Relaxed structures: Zn2GeO4

A uniaxial stress strained Zn2GeO4 along [0001]. Positive strain is tensile. The atoms and the rest of the lattice relaxed, so that the only stress is the imposed one.

Zn2GeO4 (R-3), relaxed in HSE06:
{"group": "R-3", "cell": {"a": 14.298, "c": 9.552}, "sites": [["Ge", "18f", 0.0179, 0.213, 0.75], ["O", "18f", 0.0023, 0.3268, 0.7488], ["O", "18f", 0.0822, 0.208, 0.9033], ["O", "18f", 0.0856, 0.2095, 0.5984], ["O", "18f", 0.1003, 0.2136, 0.2497], ["Zn", "18f", 0.0191, 0.2107, 0.0842], ["Zn", "18f", 0.0228, 0.2142, 0.4171]]}

Zn2GeO4 (R-3), relaxed in r2SCAN+D3(BJ):
{"group": "R-3", "cell": {"a": 14.203, "c": 9.496}, "sites": [["Ge", "18f", 0.0206, 0.2149, 0.7498], ["O", "18f", 0.0029, 0.3283, 0.7485], ["O", "18f", 0.0851, 0.209, 0.9037], ["O", "18f", 0.0888, 0.2112, 0.5975], ["O", "18f", 0.1021, 0.2141, 0.2503], ["Zn", "18f", 0.0227, 0.2121, 0.0843], ["Zn", "18f", 0.0252, 0.2158, 0.4172]]}

Zn2GeO4 (R-3), relaxed in B3LYP:
{"group": "R-3", "cell": {"a": 14.408, "c": 9.628}, "sites": [["Ge", "18f", 0.0165, 0.2119, 0.7501], ["O", "18f", 0.0019, 0.3262, 0.749], ["O", "18f", 0.0809, 0.2076, 0.9034], ["O", "18f", 0.0839, 0.2084, 0.5985], ["O", "18f", 0.0991, 0.2133, 0.2494], ["Zn", "18f", 0.0175, 0.2101, 0.0841], ["Zn", "18f", 0.0215, 0.2131, 0.4169]]}

Zn2GeO4 (R-3), -1% uniaxial strain along [0001], relaxed in HSE06:
{"group": "R-3", "cell": {"a": 14.345, "c": 9.456}, "sites": [["Ge", "18f", 0.0179, 0.2133, 0.7499], ["O", "18f", 0.0024, 0.3269, 0.7483], ["O", "18f", 0.0828, 0.2086, 0.9037], ["O", "18f", 0.086, 0.2093, 0.598], ["O", "18f", 0.1014, 0.2145, 0.2496], ["Zn", "18f", 0.0186, 0.2107, 0.0847], ["Zn", "18f", 0.0225, 0.2145, 0.4167]]}

Zn2GeO4 (R-3), -1% uniaxial strain along [0001], relaxed in PBEsol:
{"group": "R-3", "cell": {"a": 14.307, "c": 9.417}, "sites": [["Ge", "18f", 0.0203, 0.215, 0.7498], ["O", "18f", 0.0025, 0.3282, 0.7479], ["O", "18f", 0.086, 0.21, 0.905], ["O", "18f", 0.0892, 0.2111, 0.5964], ["O", "18f", 0.1021, 0.2142, 0.2499], ["Zn", "18f", 0.0214, 0.2122, 0.0848], ["Zn", "18f", 0.0246, 0.2159, 0.4167]]}

Zn2GeO4 (R-3), -1% uniaxial strain along [0001], relaxed in r2SCAN:
{"group": "R-3", "cell": {"a": 14.296, "c": 9.42}, "sites": [["Ge", "18f", 0.0199, 0.2147, 0.7498], ["O", "18f", 0.0027, 0.3278, 0.7475], ["O", "18f", 0.0852, 0.2096, 0.9042], ["O", "18f", 0.0887, 0.2111, 0.5972], ["O", "18f", 0.1024, 0.2142, 0.2501], ["Zn", "18f", 0.0212, 0.212, 0.085], ["Zn", "18f", 0.0242, 0.2157, 0.4168]]}

Zn2GeO4 (R-3), -1% uniaxial strain along [0001], relaxed in r2SCAN+D3(BJ):
{"group": "R-3", "cell": {"a": 14.251, "c": 9.401}, "sites": [["Ge", "18f", 0.0209, 0.2154, 0.7497], ["O", "18f", 0.003, 0.3282, 0.7482], ["O", "18f", 0.0861, 0.2099, 0.9042], ["O", "18f", 0.0898, 0.2119, 0.597], ["O", "18f", 0.1029, 0.214, 0.2504], ["Zn", "18f", 0.0224, 0.2124, 0.0849], ["Zn", "18f", 0.025, 0.2163, 0.4168]]}

Zn2GeO4 (R-3), -2% uniaxial strain along [0001], relaxed in HSE06:
{"group": "R-3", "cell": {"a": 14.387, "c": 9.361}, "sites": [["Ge", "18f", 0.0184, 0.2139, 0.7499], ["O", "18f", 0.0025, 0.3268, 0.7483], ["O", "18f", 0.084, 0.2094, 0.9042], ["O", "18f", 0.0874, 0.2106, 0.5975], ["O", "18f", 0.102, 0.2139, 0.2498], ["Zn", "18f", 0.0186, 0.2112, 0.0852], ["Zn", "18f", 0.0224, 0.215, 0.4163]]}

Zn2GeO4 (R-3), -2% uniaxial strain along [0001], relaxed in PBEsol:
{"group": "R-3", "cell": {"a": 14.354, "c": 9.322}, "sites": [["Ge", "18f", 0.0206, 0.2154, 0.7497], ["O", "18f", 0.0026, 0.3282, 0.7475], ["O", "18f", 0.087, 0.2109, 0.9055], ["O", "18f", 0.0902, 0.2118, 0.5959], ["O", "18f", 0.1029, 0.2141, 0.2499], ["Zn", "18f", 0.021, 0.2124, 0.0855], ["Zn", "18f", 0.0244, 0.2163, 0.4162]]}

Zn2GeO4 (R-3), -2% uniaxial strain along [0001], relaxed in r2SCAN:
{"group": "R-3", "cell": {"a": 14.343, "c": 9.325}, "sites": [["Ge", "18f", 0.0203, 0.2152, 0.7497], ["O", "18f", 0.0029, 0.3277, 0.748], ["O", "18f", 0.0862, 0.2103, 0.9047], ["O", "18f", 0.0898, 0.212, 0.5967], ["O", "18f", 0.1032, 0.214, 0.2502], ["Zn", "18f", 0.0209, 0.2123, 0.0855], ["Zn", "18f", 0.0239, 0.2162, 0.4163]]}

Zn2GeO4 (R-3), -2% uniaxial strain along [0001], relaxed in r2SCAN+D3(BJ):
{"group": "R-3", "cell": {"a": 14.298, "c": 9.306}, "sites": [["Ge", "18f", 0.0213, 0.2158, 0.7496], ["O", "18f", 0.0031, 0.3281, 0.7479], ["O", "18f", 0.0871, 0.2106, 0.9047], ["O", "18f", 0.0909, 0.2128, 0.5965], ["O", "18f", 0.1036, 0.2138, 0.2505], ["Zn", "18f", 0.022, 0.2126, 0.0856], ["Zn", "18f", 0.0247, 0.2167, 0.4163]]}

Zn2GeO4 (R-3), -3% uniaxial strain along [0001], relaxed in HSE06:
{"group": "R-3", "cell": {"a": 14.43, "c": 9.265}, "sites": [["Ge", "18f", 0.0188, 0.2143, 0.7498], ["O", "18f", 0.0026, 0.3267, 0.7482], ["O", "18f", 0.085, 0.2101, 0.9048], ["O", "18f", 0.0884, 0.2113, 0.5971], ["O", "18f", 0.1028, 0.2138, 0.2499], ["Zn", "18f", 0.0184, 0.2114, 0.0858], ["Zn", "18f", 0.0223, 0.2155, 0.4159]]}

Zn2GeO4 (R-3), -3% uniaxial strain along [0001], relaxed in PBEsol:
{"group": "R-3", "cell": {"a": 14.399, "c": 9.227}, "sites": [["Ge", "18f", 0.021, 0.2159, 0.7496], ["O", "18f", 0.0027, 0.3281, 0.7472], ["O", "18f", 0.088, 0.2116, 0.906], ["O", "18f", 0.0913, 0.2125, 0.5954], ["O", "18f", 0.1037, 0.214, 0.25], ["Zn", "18f", 0.0207, 0.2127, 0.0861], ["Zn", "18f", 0.0241, 0.2168, 0.4157]]}

Zn2GeO4 (R-3), -3% uniaxial strain along [0001], relaxed in r2SCAN:
{"group": "R-3", "cell": {"a": 14.388, "c": 9.23}, "sites": [["Ge", "18f", 0.0207, 0.2156, 0.7497], ["O", "18f", 0.003, 0.3276, 0.7477], ["O", "18f", 0.0872, 0.2111, 0.9052], ["O", "18f", 0.0908, 0.2127, 0.5962], ["O", "18f", 0.1039, 0.2139, 0.2503], ["Zn", "18f", 0.0205, 0.2125, 0.0862], ["Zn", "18f", 0.0236, 0.2167, 0.4158]]}

Zn2GeO4 (R-3), -3% uniaxial strain along [0001], relaxed in r2SCAN+D3(BJ):
{"group": "R-3", "cell": {"a": 14.344, "c": 9.211}, "sites": [["Ge", "18f", 0.0216, 0.2163, 0.7496], ["O", "18f", 0.0032, 0.328, 0.7475], ["O", "18f", 0.0881, 0.2115, 0.9052], ["O", "18f", 0.0919, 0.2135, 0.596], ["O", "18f", 0.1044, 0.2136, 0.2506], ["Zn", "18f", 0.0217, 0.2129, 0.0863], ["Zn", "18f", 0.0244, 0.2172, 0.4158]]}

Zn2GeO4 (R-3), -3% uniaxial strain along [0001], relaxed in B3LYP:
{"group": "R-3", "cell": {"a": 14.537, "c": 9.338}, "sites": [["Ge", "18f", 0.0175, 0.2132, 0.7499], ["O", "18f", 0.0022, 0.3261, 0.7483], ["O", "18f", 0.0836, 0.2095, 0.9048], ["O", "18f", 0.0868, 0.2101, 0.5973], ["O", "18f", 0.1017, 0.2136, 0.2495], ["Zn", "18f", 0.017, 0.2109, 0.0856], ["Zn", "18f", 0.0212, 0.2145, 0.4158]]}

Zn2GeO4 (R-3), -3% uniaxial strain along [0001], other dimensions held, relaxed in HSE06:
{"group": "R-3", "cell": {"a": 14.3, "c": 9.265}, "sites": [["Ge", "18f", 0.0207, 0.2155, 0.7497], ["O", "18f", 0.0031, 0.3276, 0.748], ["O", "18f", 0.0864, 0.2101, 0.9045], ["O", "18f", 0.0904, 0.2126, 0.5968], ["O", "18f", 0.1036, 0.2137, 0.2505], ["Zn", "18f", 0.0212, 0.2123, 0.0857], ["Zn", "18f", 0.0241, 0.2164, 0.4163]]}

Zn2GeO4 (R-3), -3% uniaxial strain along [0001], other dimensions held, relaxed in PBEsol:
{"group": "R-3", "cell": {"a": 14.261, "c": 9.227}, "sites": [["Ge", "18f", 0.0239, 0.2177, 0.7494], ["O", "18f", 0.0031, 0.329, 0.7462], ["O", "18f", 0.0906, 0.2126, 0.9057], ["O", "18f", 0.0942, 0.2144, 0.5951], ["O", "18f", 0.1046, 0.2128, 0.2506], ["Zn", "18f", 0.0244, 0.2141, 0.0859], ["Zn", "18f", 0.027, 0.2183, 0.4161]]}

Zn2GeO4 (R-3), -3% uniaxial strain along [0001], other dimensions held, relaxed in r2SCAN:
{"group": "R-3", "cell": {"a": 14.249, "c": 9.23}, "sites": [["Ge", "18f", 0.0233, 0.2172, 0.7494], ["O", "18f", 0.0035, 0.3286, 0.7473], ["O", "18f", 0.0894, 0.2117, 0.9049], ["O", "18f", 0.0935, 0.2144, 0.5959], ["O", "18f", 0.1049, 0.2131, 0.251], ["Zn", "18f", 0.0241, 0.2137, 0.086], ["Zn", "18f", 0.0262, 0.2181, 0.4162]]}

Zn2GeO4 (R-3), -3% uniaxial strain along [0001], other dimensions held, relaxed in r2SCAN+D3(BJ):
{"group": "R-3", "cell": {"a": 14.203, "c": 9.211}, "sites": [["Ge", "18f", 0.0245, 0.218, 0.7494], ["O", "18f", 0.0037, 0.3289, 0.7473], ["O", "18f", 0.0905, 0.2121, 0.9049], ["O", "18f", 0.0949, 0.2155, 0.5957], ["O", "18f", 0.1053, 0.2125, 0.2513], ["Zn", "18f", 0.0255, 0.2143, 0.086], ["Zn", "18f", 0.0271, 0.2186, 0.4162]]}
